Computed properties of Ca4NiAu3 (Pmm2)

Ca4NiAu3 was modelled from Ca4NiCu3 (Pmm2) by replacing Cu by Au.

Structure relaxed by PBEsol in the program VASP. Relaxed separately: the machine-learned potential PET-OMat-S.

Computing times, on virtual CPUs of a shared Intel Xeon server
Method | k-points | One run
PBEsol (VASP) | 9×9×4 | 87 s on 8 CPUs
r2SCAN (VASP) | 9×9×4 | 5.5 min on 6 CPUs
PET-OMat-S | n/a | under 1 s on 1 CPU
One run is the wall time to compute the 8-atom cell from scratch, at fixed geometry with those k-points, plus any analysis of its bands, orbitals and charges, which differs between methods.

The properties listed below are for a state with no moment on Ni. The density of states is a broadened average over interpolated bands, and can be 20% or more from the value at the Fermi level itself.

The crystal is orthorhombic (Pmm2). Its primitive cell in JSON:
{"lattice_angstrom": [[4.0229, 0.0, 0.0], [0.0, 4.3937, 0.0], [0.0, 0.0, 10.752]], "species": ["Ca", "Ca", "Ca", "Ca", "Ni", "Au", "Au", "Au"], "fractional": [[0.0, 0.0, 0.9987], [0.0, 0.5, 0.2955], [0.5, 0.0, 0.5162], [0.5, 0.5, 0.7884], [0.0, 0.0, 0.7121], [0.0, 0.5, 0.5842], [0.5, 0.0, 0.2304], [0.5, 0.5, 0.069]]}

At 0 K, PET-OMat-S finds no imaginary vibration in a supercell of 32 atoms.

Method | Formation energy (eV/atom) | Volume per atom (Å³) | Bulk modulus (GPa) | Density of states at E_F (states/eV per atom)
PBEsol | −0.590 | 23.76 | n/a | 0.48
PET-OMat-S | −0.639 | 24.87 | 47 | n/a

It has no band gap in PBEsol.